Relaxed structures: TiW4

Films of TiW4 with (100) faces were cut to different thicknesses. Each has the bulk's composition, and bare surfaces. Indices refer to the conventional cell of the ordered crystal (C2/m). On the cubic axes of the simpler crystal in which Ti and W aren't told apart, (100) is of the type {211}. The in-plane lattice was held at the bulk's, and all atoms relaxed.

The (100) surface of TiW4 (C2/m), 6.5 Å film, relaxed in PBE (GPAW):
5
Lattice="4.4858 0 0 0 2.7731 0 0 0 18.1477" pbc="T T F"
W 2.243 2.716 6.653
W 0 0.88 7.765
Ti 2.243 1.852 9.074
W 0 0.051 10.383
W 2.243 0.988 11.495

The (100) surface of TiW4 (C2/m), 12.9 Å film, relaxed in PBE (GPAW):
10
Lattice="4.4858 0 0 0 2.7731 0 0 0 24.6021" pbc="T T F"
W 2.243 2.69 6.661
W 0 0.882 7.763
Ti 2.243 1.839 9.051
W 0 0.021 10.383
W 2.243 0.915 11.643
W 0 1.868 12.959
W 2.243 2.763 14.219
Ti 0 0.944 15.551
W 2.243 1.902 16.84
W 0 0.094 17.941

The (100) surface of TiW4 (C2/m), 19.4 Å film, relaxed in PBE (GPAW):
15
Lattice="4.4858 0 0 0 2.7731 0 0 0 31.0565" pbc="T T F"
W 2.243 2.706 6.658
W 0 0.889 7.763
Ti 2.243 1.85 9.051
W 0 0.027 10.376
W 2.243 0.914 11.643
W 0 1.874 12.955
W 2.243 2.762 14.224
Ti 0 0.931 15.528
W 2.243 1.874 16.832
W 0 2.762 18.101
W 2.243 0.949 19.413
W 0 1.836 20.681
Ti 2.243 0.013 22.006
W 0 0.974 23.294
W 2.243 1.93 24.399
